Triclinic GaSeO from first principles

GaSeO was derived from GaSeS (P1) by replacing S by O.

How was it computed?
Structure relaxed by PBEsol in our DFT code. Relaxed separately: r2SCAN (our DFT code) and rev-vdW-DF2 (VASP).

Computing times, on virtual CPUs of a shared Intel Xeon server
Method | k-points | One run
PBEsol (our DFT code) | 6×5×4 | 65 s on 1 CPU
rev-vdW-DF2 (VASP) | 6×5×4 | not given
r2SCAN (our DFT code) | 6×5×4 | 61 s on 1 CPU
HSE06 (VASP) | 4×3×2 | not given
One run is the wall time to compute the 6-atom cell from scratch, at fixed geometry with those k-points, plus any analysis of its bands, orbitals and charges, which differs between methods.

An atom moved by 1.4 Å as the cell relaxed, so its bonds may not be those that it was built with. The cell's proportions changed by 47% as it relaxed. A review of the runs doubts the bulk modulus and shear modulus from PBEsol (our DFT code), r2SCAN (our DFT code) and rev-vdW-DF2 (VASP), as the k-mesh, or the interpolation on it, may be too coarse.

Where are the atoms?
The crystal is triclinic (P1). Its primitive cell in POSCAR format:
GaSeO
1.0
3.1014 -0.3838 -0.2062
0.5332 5.1799 -0.8671
0.4179 1.1705 5.9106
O Ga Se
2 2 2
Direct
0.9484 0.7288 0.8889
0.4528 0.2269 0.9055
0.954 0.0549 0.0086
0.4475 0.5595 0.763
0.9574 0.5099 0.4365
0.966 0.0192 0.4011

What does the calculation predict?
Property | PBEsol | r2SCAN | rev-vdW-DF2
Formation energy (eV/atom) | −1.048 | −1.120 | −1.095
Volume per atom (Å³) | 16.63 | 16.76 | 17.00
Bulk modulus (GPa) | 61 | 67 | n/a
Shear modulus (GPa) | 19 | 25 | n/a
Debye temperature from elasticity (K) | 243 | 278 | n/a
Highest TO phonon at Γ (cm⁻¹) | 609 | 627 | n/a

It has no band gap in PBEsol. The hybrid HISS in our DFT code has no result, as its relaxation didn't settle in 14 steps.

What is known of its stability?
At 0 K, PBEsol finds no imaginary vibration at the zone centre. The machine-learned potential MACE-MPA-0 relaxes the crystal into a higher symmetry, or very nearly so.